Relaxed structures: MgGeO3

Films of MgGeO3 with (0001) faces were cut to different thicknesses. Each has the bulk's composition, and bare surfaces. Indices refer to the conventional cell of the ordered crystal (R-3). The in-plane lattice was held at the bulk's, and all atoms relaxed.

The (0001) surface of MgGeO3 (R-3), 4.6 Å film, relaxed in PBE:
10
Lattice="5.0106 0 0 -2.5053 4.3393 0 0 0 16.9185" pbc="T T F"
Mg 0 2.893 6.916
O 3.433 0.161 7.383
O 0.928 1.285 7.383
O 3.155 2.893 7.383
Ge 0 0 8.459
Ge 2.505 1.446 8.459
O 1.577 0.161 9.535
O 4.083 1.285 9.535
O 1.856 2.893 9.535
Mg 0 2.893 10.003

The (0001) surface of MgGeO3 (R-3), 9.3 Å film, relaxed in PBE:
20
Lattice="5.0106 0 0 -2.5053 4.3393 0 0 0 21.5601" pbc="T T F"
Mg 0 2.893 7.062
O 3.422 0.204 7.352
O 0.971 1.274 7.352
O 3.123 2.862 7.352
Ge 0 0 8.305
Ge 2.505 1.446 8.508
O 1.55 0.089 9.509
O 4.158 1.297 9.509
O 1.808 2.952 9.509
Mg 0 2.893 10.46
Mg 0 0 11.1
O 0.852 1.595 12.051
O -1.55 2.804 12.051
O 0.698 4.28 12.051
Ge 2.505 1.446 13.052
Ge 0 2.893 13.255
O 1.888 0.031 14.208
O 4.04 1.619 14.208
O 1.588 2.689 14.208
Mg 0 0 14.499

The (0001) surface of MgGeO3 (R-3), 13.9 Å film, relaxed in PBE:
30
Lattice="5.0106 0 0 -2.5053 4.3393 0 0 0 26.2017" pbc="T T F"
Mg 0 2.893 7.053
O 3.423 0.202 7.353
O 0.969 1.274 7.353
O 3.125 2.863 7.353
Ge 0 0 8.312
Ge 2.505 1.446 8.504
O 1.548 0.095 9.511
O 4.155 1.293 9.511
O 1.813 2.952 9.511
Mg 0 2.893 10.447
Mg 0 0 11.13
O 0.849 1.63 12.022
O -1.518 2.789 12.022
O 0.669 4.26 12.022
Ge 2.505 1.446 12.909
Ge 0 2.893 13.293
O 1.836 0.08 14.18
O 4.023 1.551 14.18
O 1.656 2.709 14.18
Mg 0 0 15.072
Mg 2.505 1.446 15.755
O 0.692 1.388 16.691
O -1.65 3.046 16.691
O 0.958 4.245 16.691
Ge 0 2.893 17.697
Ge 0 0 17.89
O -0.619 1.476 18.848
O 1.537 3.065 18.848
O -0.917 4.138 18.848
Mg 2.505 1.446 19.149

The (0001) surface of MgGeO3 (R-3), 18.6 Å film, relaxed in PBE:
40
Lattice="5.0106 0 0 -2.5053 4.3393 0 0 0 30.8433" pbc="T T F"
Mg 0 2.893 7.053
O 3.423 0.202 7.353
O 0.969 1.274 7.353
O 3.125 2.863 7.353
Ge 0 0 8.312
Ge 2.505 1.446 8.504
O 1.548 0.094 9.511
O 4.155 1.293 9.511
O 1.813 2.952 9.511
Mg 0 2.893 10.446
Mg 0 0 11.129
O 0.849 1.629 12.023
O -1.519 2.789 12.023
O 0.67 4.26 12.023
Ge 2.505 1.446 12.916
Ge 0 2.893 13.289
O 1.841 0.079 14.182
O 4.021 1.555 14.182
O 1.653 2.705 14.182
Mg 0 0 15.06
Mg 2.505 1.446 15.783
O 0.664 1.367 16.661
O -1.653 3.081 16.661
O 0.989 4.231 16.661
Ge 0 2.893 17.554
Ge 0 0 17.928
O -0.67 1.525 18.82
O 1.519 2.997 18.82
O -0.849 4.157 18.82
Mg 2.505 1.446 19.714
Mg 0 2.893 20.397
O 3.361 0.153 21.332
O 0.957 1.352 21.332
O 3.197 2.834 21.332
Ge 0 0 22.339
Ge 2.505 1.446 22.532
O 1.537 0.172 23.49
O 4.093 1.245 23.49
O 1.886 2.923 23.49
Mg 0 2.893 23.791
